Relaxed structures: Ba2SrTi3O9

One point defect at a time was put into Ba2SrTi3O9: O vacancy (site 1 of 6); Ti vacancy (site 1 of 3). The perfect cell has 30 atoms. Its lattice was held, and the atoms relaxed.

Ba2SrTi3O9 (Amm2), relaxed in PBEsol (VASP):
{"group": "Amm2", "cell": {"a": 3.935, "b": 5.607, "c": 16.842}, "sites": [["Ba", "2a", 0, 0, 0.3329], ["Ba", "2a", 0, 0, 0.9995], ["O", "2a", 0, 0, 0.1699], ["O", "2a", 0, 0, 0.5067], ["O", "2a", 0, 0, 0.8345], ["O", "4e", 0.5, 0.2455, 0.7522], ["O", "4e", 0.5, 0.2468, 0.4208], ["O", "4e", 0.5, 0.2481, 0.5889], ["Sr", "2a", 0, 0, 0.6642], ["Ti", "2b", 0.5, 0, 0.1632], ["Ti", "2b", 0.5, 0, 0.4977], ["Ti", "2b", 0.5, 0, 0.8277]]}

A neutral O vacancy (site 1 of 6) in Ba2SrTi3O9 (Amm2), 30-atom cell, spin-polarized, relaxed in PBEsol (VASP):
29
Lattice="-3.9353 5.6066 0 3.9353 5.6066 0 0 -2.8033 -8.4209" pbc="T T T"
Ti 1.968 0.057 -8.402
O -1.968 1.419 -7.074
O 1.968 1.431 -7.029
O -1.968 4.232 -6.966
O 1.968 4.214 -7.043
Ti -1.968 2.685 -5.735
Ba -0.014 0.009 -5.649
Ti 1.968 2.826 -5.586
Ba 0.014 5.616 -5.649
O -0.035 2.859 -5.532
O 0.035 8.465 -5.532
O -1.968 1.512 -4.18
O 1.968 4.197 -4.21
O -1.968 6.988 -4.21
O 0.031 -0.058 -2.878
O -0.031 5.548 -2.878
Sr 0.037 2.795 -2.793
Ti 1.968 5.583 -2.841
Sr -0.037 8.402 -2.793
Ti -1.968 5.72 -2.709
O -1.968 4.128 -1.59
O 1.968 4.178 -1.456
O 1.968 6.981 -1.453
O -1.968 7.025 -1.428
O -0.002 2.805 -0.07
Ti 1.968 8.34 -0.106
O 0.002 8.411 -0.07
Ba 0.019 5.604 -0.022
Ba 3.916 5.604 -0.022

A neutral Ti vacancy (site 1 of 3) in Ba2SrTi3O9 (Amm2), 30-atom cell, spin-polarized, relaxed in PBEsol (VASP):
29
Lattice="-3.9353 5.6066 0 3.9353 5.6066 0 0 -2.8033 -8.4209" pbc="T T T"
Ba -3.858 2.805 -8.328
Ba -0.077 2.805 -8.328
O -1.968 1.239 -7.156
O -1.968 4.383 -7.166
O 1.968 1.43 -7.058
O 1.968 4.18 -7.064
Ba 0.001 0.001 -5.645
O 0.117 2.806 -5.553
Ti 1.968 2.802 -5.598
Ba -0.001 5.607 -5.645
O -0.117 8.413 -5.553
O 1.968 1.419 -4.185
O 1.968 4.182 -4.184
O -1.968 4.288 -4.103
O 1.968 6.938 -4.072
Sr -0.094 2.799 -2.965
Sr 0.094 8.406 -2.965
O 0.007 -0.007 -2.784
Ti -1.968 5.59 -2.846
O -0.007 5.6 -2.784
Ti 1.968 5.607 -2.806
O -1.968 4.174 -1.46
O -1.968 7.059 -1.465
O 1.968 4.221 -1.441
O 1.968 6.967 -1.441
O -0.005 2.806 -0.156
O 0.005 8.412 -0.156
Ti 1.968 2.809 -0.099
Ti -1.968 2.803 -0.048
